Orthorhombic Ca2Fe3CoSi4 from first principles

This crystal was modelled from CaFe2Si2 (I4/mmm) by replacing 25% of the Fe by Co in an ordered pattern.

Our DFT code relaxed the cell in r2SCAN, with our DFT code's soft PAW datasets, plane waves to 500 eV, Gaussian smearing of 0.1 eV. That geometry also served for PBEsol+SOC (VASP). A copy was also relaxed with PBEsol (our DFT code) and the machine-learned potential PET-OMat-S.

Computing times, on virtual CPUs of a shared AMD EPYC server
Method | k-points | One run
r2SCAN (our DFT code) | 6×6×6 | 2.5 min on 2 CPUs
PBEsol (our DFT code) | 6×6×6 | 2 min on 1 CPU
PBEsol+SOC (VASP) | 6×6×6 | not given
r2SCAN (our DFT code, second run) | 6×6×6 | 2.4 min on 1 CPU
PET-OMat-S | n/a | under 1 s on 1 CPU
One run is the wall time to compute the 10-atom cell from scratch, at fixed geometry with those k-points, plus any analysis of its bands, orbitals and charges, which differs between methods.

r2SCAN tends to overstate a metal's moments. The density of states is a broadened average over interpolated bands, and can be 20% or more from the value at the Fermi level itself. The spins were started parallel, and another order may lie lower.

Orthorhombic, C222 (No. 21), with a = 5.526 Å, b = 10.194 Å, c = 5.524 Å
Si 8l (0.246, 0.1258, 0.258)
Ca 4k (1/4, 3/4, 0.247)
Co 2d (0, 0, 1/2)
Fe 2b (0, 1/2, 0), 2c (0, 1/2, 1/2), 2a (0, 0, 0)

Formation energy (eV/atom): PBEsol gives −0.558, PET-OMat-S gives −0.502
Spin moment per atom (μB): PBEsol gives 0.10, PBEsol+SOC gives 0.30
Volume per atom (Å³): PBEsol gives 14.77, PET-OMat-S gives 15.33
Bulk modulus (GPa): PBEsol gives 119, PET-OMat-S gives 100
Density of states within 0.4 eV of E_F (states/eV per atom): PBEsol gives 0.77, PBEsol+SOC gives 0.83
Shear modulus (GPa): PBEsol gives 69, PET-OMat-S gives 67
Debye temperature from elasticity (K): PBEsol gives 516, PET-OMat-S gives 509

Local-orbital LDA in the program CP2K has no result, as it didn't converge within the allowed steps. The hybrid HSE06 in our DFT code has no result, as its electronic state failed the program's own checks.

At 0 K, r2SCAN finds no imaginary vibration at the zone centre. Its r2SCAN energy of mixing from CaFe2Si2 and CaCo2Si2 in the I4/mmm structure is +27 meV/atom.